Relaxed structures: Ta2Sn3Se10

In Ta2Sn3Se10, one Sn atom in 6 (site 1 of 2) was replaced by In or Bi. All runs used one cell of 30 atoms, in which the atoms and the lattice relaxed.

Ta2Sn3Se10 (P-1), relaxed in HSE06+D3(BJ):
{"group": "P-1", "cell": {"a": 3.626, "b": 6.975, "c": 14.156, "alpha": 86.21, "beta": 89.99, "gamma": 74.96}, "sites": [["Se", "2i", 0.0712, 0.8573, 0.6244], ["Se", "2i", 0.119, 0.7628, 0.9771], ["Se", "2i", 0.2725, 0.4547, 0.2036], ["Se", "2i", 0.3246, 0.3513, 0.5801], ["Se", "2i", 0.4597, 0.0812, 0.8327], ["Sn", "1f", 0.5, 0, 0.5], ["Sn", "2i", 0.1041, 0.7914, 0.2963], ["Ta", "2i", 0.2933, 0.4134, 0.9186]]}

In substituting for Sn (site 1 of 2) in Ta2Sn3Se10 (P-1), 1 in 6, relaxed in r2SCAN+D3(BJ):
30
Lattice="-6.988 1.849 0.1188 -0.0047 7.3793 0.0004 0.5342 3.6882 -14.4356" pbc="T T T"
Se -1.291 7.384 -14.103
Se -1.252 11.056 -14.108
Ta -3.632 11.089 -13.174
Ta -3.624 7.385 -13.109
Se -5.95 7.38 -11.854
Se -5.929 11.064 -11.875
Se -2.82 5.526 -11.456
Se -2.82 9.235 -11.457
Sn -5.196 5.53 -10.036
Sn -5.181 9.23 -10.028
Se -0.61 7.379 -8.953
Se -0.608 3.686 -8.943
Se -4.263 3.703 -8.332
Se -4.266 7.371 -8.342
Sn -6.701 3.687 -7.071
Sn -6.709 7.387 -7.074
Se -2.156 5.541 -5.991
Se -2.146 9.214 -6.008
Se -5.743 9.223 -5.399
Se -5.82 5.542 -5.337
Sn -1.309 3.687 -4.298
In -1.184 7.378 -4.3
Se -3.669 3.686 -2.876
Se -3.722 7.383 -2.844
Se -0.57 1.861 -2.411
Se -0.552 5.516 -2.403
Ta -2.853 5.585 -1.266
Ta -2.839 1.807 -1.199
Se -5.23 1.877 -0.192
Se -5.219 5.514 -0.188

In substituting for Sn (site 1 of 2) in Ta2Sn3Se10 (P-1), 1 in 6, relaxed in rVV10:
30
Lattice="-6.9568 1.8876 0.2284 -0.0055 7.531 -0.0071 0.7567 3.7788 -14.7357" pbc="T T T"
Se -1.015 7.555 -14.371
Se -0.999 11.291 -14.377
Ta -3.406 11.334 -13.383
Ta -3.379 7.548 -13.313
Se -5.725 7.543 -12.068
Se -5.71 11.298 -12.087
Se -2.558 5.639 -11.657
Se -2.539 9.424 -11.675
Sn -4.996 5.651 -10.154
Sn -4.955 9.421 -10.139
Se -0.518 3.771 -9.155
Se -0.504 7.538 -9.169
Se -4.041 3.794 -8.384
Se -4.044 7.518 -8.398
Sn -6.562 3.774 -7.116
Sn -6.573 7.546 -7.122
Se -2.127 5.684 -6.107
Se -2.106 9.392 -6.144
Se -5.582 9.423 -5.391
Se -5.679 5.667 -5.323
Sn -1.277 3.77 -4.376
In -1.091 7.529 -4.375
Se -3.691 3.757 -2.856
Se -3.737 7.539 -2.845
Se -0.549 1.888 -2.42
Se -0.512 5.635 -2.399
Ta -2.877 5.745 -1.299
Ta -2.813 1.894 -1.123
Se -5.242 1.897 -0.14
Se -5.232 5.614 -0.121

In substituting for Sn (site 1 of 2) in Ta2Sn3Se10 (P-1), 1 in 6, relaxed in HSE06+D3(BJ):
30
Lattice="-6.7505 1.8371 0.1976 -0.0195 7.275 0.0113 0.6703 3.6138 -14.1387" pbc="T T T"
Se -1.036 7.265 -13.766
Se -0.977 10.837 -13.771
Ta -3.331 11 -12.864
Ta -3.33 7.292 -12.781
Se -5.689 7.256 -11.564
Se -5.656 10.872 -11.585
Se -2.541 5.45 -11.132
Se -2.549 9.11 -11.137
Sn -4.968 5.437 -9.785
Sn -4.902 9.091 -9.769
Se -0.575 3.62 -8.776
Se -0.551 7.255 -8.789
Se -3.995 3.665 -8.094
Se -4.003 7.247 -8.109
Sn -6.402 3.634 -6.849
Sn -6.418 7.283 -6.843
Se -2.068 9.06 -5.876
Se -2.069 5.456 -5.822
Se -5.433 9.096 -5.188
Se -5.523 5.465 -5.124
Sn -1.218 3.61 -4.173
In -1.066 7.279 -4.159
Se -3.583 3.625 -2.8
Se -3.653 7.292 -2.774
Se -0.488 1.858 -2.313
Se -0.435 5.437 -2.304
Ta -2.758 5.499 -1.249
Ta -2.781 1.734 -1.088
Se -5.15 1.903 -0.133
Se -5.086 5.462 -0.139

Bi substituting for Sn (site 1 of 2) in Ta2Sn3Se10 (P-1), 1 in 6, relaxed in r2SCAN+D3(BJ):
30
Lattice="-6.9791 1.8562 0.1023 -0.0024 7.416 0.0003 0.4931 3.7071 -14.5448" pbc="T T T"
Se -1.317 7.416 -14.155
Se -1.243 11.122 -14.224
Ta -3.636 11.128 -13.264
Ta -3.653 7.42 -13.228
Se -5.972 7.418 -11.958
Se -5.948 11.121 -11.996
Se -2.838 5.551 -11.558
Se -2.845 9.285 -11.552
Sn -5.197 5.555 -10.168
Sn -5.206 9.278 -10.152
Se -0.63 3.705 -9.059
Se -0.645 7.417 -9.033
Se -4.296 7.409 -8.451
Se -4.295 3.718 -8.446
Sn -6.723 3.722 -7.201
Sn -6.725 7.404 -7.204
Se -2.195 5.488 -6.13
Se -2.19 9.342 -6.134
Se -5.761 9.269 -5.531
Se -5.849 5.567 -5.436
Sn -1.323 3.708 -4.303
Bi -1.294 7.415 -4.326
Se -3.65 3.709 -2.843
Se -3.743 7.417 -2.77
Se -0.541 1.954 -2.351
Se -0.537 5.463 -2.35
Ta -2.813 1.819 -1.168
Ta -2.813 5.594 -1.173
Se -5.214 1.884 -0.185
Se -5.21 5.538 -0.181

Bi substituting for Sn (site 1 of 2) in Ta2Sn3Se10 (P-1), 1 in 6, relaxed in rVV10:
30
Lattice="-6.9374 1.8911 0.2139 0 7.5644 0.0001 0.7192 3.7819 -14.8771" pbc="T T T"
Se -0.981 11.348 -14.495
Se -1.043 7.562 -14.446
Ta -3.402 7.567 -13.463
Ta -3.385 11.342 -13.473
Se -5.742 7.564 -12.187
Se -5.723 11.343 -12.221
Se -2.559 5.662 -11.784
Se -2.561 9.468 -11.779
Sn -4.987 5.667 -10.301
Sn -4.999 9.46 -10.286
Se -0.537 3.78 -9.284
Se -0.549 7.566 -9.255
Se -4.06 3.79 -8.53
Se -4.064 7.556 -8.526
Sn -6.566 3.795 -7.258
Sn -6.573 7.551 -7.26
Se -2.166 5.612 -6.274
Se -2.152 9.515 -6.281
Se -5.608 9.452 -5.512
Se -5.681 5.677 -5.436
Sn -1.283 3.784 -4.397
Bi -1.249 7.563 -4.424
Se -3.661 3.785 -2.833
Se -3.753 7.564 -2.767
Se -0.492 1.975 -2.347
Se -0.489 5.589 -2.342
Ta -2.775 1.857 -1.175
Ta -2.777 5.705 -1.173
Se -5.197 1.913 -0.116
Se -5.196 5.653 -0.11

Bi substituting for Sn (site 1 of 2) in Ta2Sn3Se10 (P-1), 1 in 6, relaxed in HSE06+D3(BJ):
30
Lattice="-6.7264 1.83 0.1774 -0.0063 7.2964 0.0012 0.6335 3.6454 -14.2604" pbc="T T T"
Se -0.952 10.939 -13.911
Se -1.028 7.298 -13.824
Ta -3.342 10.959 -12.989
Ta -3.35 7.3 -12.942
Se -5.676 7.301 -11.688
Se -5.651 10.941 -11.727
Se -2.551 5.459 -11.265
Se -2.559 9.141 -11.261
Sn -4.901 5.468 -9.923
Sn -4.904 9.13 -9.908
Se -0.561 3.644 -8.904
Se -0.571 7.296 -8.881
Se -3.997 3.662 -8.21
Se -4 7.291 -8.212
Sn -6.397 3.664 -6.982
Sn -6.402 7.289 -6.984
Se -2.105 5.404 -6.004
Se -2.099 9.186 -6.014
Se -5.451 9.122 -5.308
Se -5.534 5.48 -5.22
Sn -1.238 3.647 -4.193
Bi -1.214 7.297 -4.202
Se -3.543 3.649 -2.772
Se -3.652 7.3 -2.705
Se -0.446 1.927 -2.268
Se -0.442 5.371 -2.272
Ta -2.717 1.773 -1.089
Ta -2.718 5.51 -1.095
Se -5.112 1.864 -0.151
Se -5.101 5.447 -0.147
